Relaxed structures: RuNi5Cu2

Hydrostatic pressure was applied to RuNi5Cu2. The atoms and the lattice relaxed at each pressure.

RuNi5Cu2 (P-6m2), spin-polarized, relaxed in r2SCAN (VASP):
{"group": "P-6m2", "cell": {"a": 2.526, "c": 16.503}, "sites": [["Cu", "2h", "1/3", "2/3", 0.3647], ["Ni", "1e", "2/3", "1/3", 0], ["Ni", "2h", "1/3", "2/3", 0.121], ["Ni", "2i", "2/3", "1/3", 0.2396], ["Ru", "1f", "2/3", "1/3", 0.5]]}

RuNi5Cu2 (P-6m2), spin-polarized, relaxed in SOGGA (VASP):
{"group": "P-6m2", "cell": {"a": 2.503, "c": 16.314}, "sites": [["Cu", "2h", "1/3", "2/3", 0.3652], ["Ni", "1e", "2/3", "1/3", 0], ["Ni", "2h", "1/3", "2/3", 0.1204], ["Ni", "2i", "2/3", "1/3", 0.2406], ["Ru", "1f", "2/3", "1/3", 0.5]]}

RuNi5Cu2 (P-6m2), at 2.5 GPa, spin-polarized, relaxed in r2SCAN (VASP):
{"group": "P-6m2", "cell": {"a": 2.516, "c": 16.433}, "sites": [["Cu", "2h", "1/3", "2/3", 0.3647], ["Ni", "1e", "2/3", "1/3", 0], ["Ni", "2h", "1/3", "2/3", 0.121], ["Ni", "2i", "2/3", "1/3", 0.2397], ["Ru", "1f", "2/3", "1/3", 0.5]]}

RuNi5Cu2 (P-6m2), at 2.5 GPa, spin-polarized, relaxed in PBEsol (Quantum ESPRESSO):
{"group": "P-6m2", "cell": {"a": 2.5, "c": 16.292}, "sites": [["Cu", "2h", "1/3", "2/3", 0.3651], ["Ni", "1e", "2/3", "1/3", 0], ["Ni", "2h", "1/3", "2/3", 0.1204], ["Ni", "2i", "2/3", "1/3", 0.2405], ["Ru", "1f", "2/3", "1/3", 0.5]]}

RuNi5Cu2 (P-6m2), at 2.5 GPa, spin-polarized, relaxed in SOGGA (VASP):
{"group": "P-6m2", "cell": {"a": 2.494, "c": 16.252}, "sites": [["Cu", "2h", "1/3", "2/3", 0.3652], ["Ni", "1e", "2/3", "1/3", 0], ["Ni", "2h", "1/3", "2/3", 0.1205], ["Ni", "2i", "2/3", "1/3", 0.2406], ["Ru", "1f", "2/3", "1/3", 0.5]]}

RuNi5Cu2 (P-6m2), at 10 GPa, spin-polarized, relaxed in r2SCAN (VASP) (doubtful):
{"group": "P-6m2", "cell": {"a": 2.49, "c": 16.236}, "sites": [["Cu", "2h", "1/3", "2/3", 0.3644], ["Ni", "1e", "2/3", "1/3", 0], ["Ni", "2h", "1/3", "2/3", 0.1209], ["Ni", "2i", "2/3", "1/3", 0.2399], ["Ru", "1f", "2/3", "1/3", 0.5]]}

RuNi5Cu2 (P-6m2), at 10 GPa, spin-polarized, relaxed in PBEsol (Quantum ESPRESSO):
{"group": "P-6m2", "cell": {"a": 2.476, "c": 16.117}, "sites": [["Cu", "2h", "1/3", "2/3", 0.3649], ["Ni", "1e", "2/3", "1/3", 0], ["Ni", "2h", "1/3", "2/3", 0.1204], ["Ni", "2i", "2/3", "1/3", 0.2406], ["Ru", "1f", "2/3", "1/3", 0.5]]}

RuNi5Cu2 (P-6m2), at 10 GPa, spin-polarized, relaxed in SOGGA (VASP):
{"group": "P-6m2", "cell": {"a": 2.471, "c": 16.082}, "sites": [["Cu", "2h", "1/3", "2/3", 0.365], ["Ni", "1e", "2/3", "1/3", 0], ["Ni", "2h", "1/3", "2/3", 0.1205], ["Ni", "2i", "2/3", "1/3", 0.2408], ["Ru", "1f", "2/3", "1/3", 0.5]]}
